Relaxed structures: ScLuAl2O6

In ScLuAl2O6, every Lu atom was replaced by Y or Bi. Each began in the structure of ScLuAl2O6, and the atoms and the lattice relaxed within its symmetry.

ScYAl2O6 (I-42m), unstable to distortion according to a learned potential, relaxed in LDA (GPAW):
{"group": "I-42m", "cell": {"a": 5.091, "c": 7.256}, "sites": [["Al", "4d", 0, 0.5, 0.25], ["O", "4c", 0, 0.5, 0], ["O", "8i", 0.1789, 0.1789, 0.7638], ["Sc", "2a", 0, 0, 0], ["Y", "2b", 0, 0, 0.5]]}

ScBiAl2O6 (I-42m), unstable to distortion according to a learned potential, relaxed in LDA (GPAW):
{"group": "I-42m", "cell": {"a": 5.141, "c": 7.391}, "sites": [["Al", "4d", 0, 0.5, 0.25], ["Bi", "2b", 0, 0, 0.5], ["O", "4c", 0, 0.5, 0], ["O", "8i", 0.1823, 0.1823, 0.7719], ["Sc", "2a", 0, 0, 0]]}

ScBiAl2O6 (I-42m), held on the lattice of ScLuAl2O6, relaxed in LDA (GPAW):
{"group": "I-42m", "cell": {"a": 5.078, "c": 7.227}, "sites": [["Al", "4d", 0, 0.5, 0.25], ["Bi", "2b", 0, 0, 0.5], ["O", "4c", 0, 0.5, 0], ["O", "8i", 0.1836, 0.1836, 0.7715], ["Sc", "2a", 0, 0, 0]]}

ScBiAl2O6 (I-42m), held on the lattice of ScLuAl2O6, relaxed in PBEsol (VASP):
{"group": "I-42m", "cell": {"a": 5.129, "c": 7.274}, "sites": [["Al", "4d", 0, 0.5, 0.25], ["Bi", "2b", 0, 0, 0.5], ["O", "4c", 0, 0.5, 0], ["O", "8i", 0.1851, 0.1851, 0.771], ["Sc", "2a", 0, 0, 0]]}
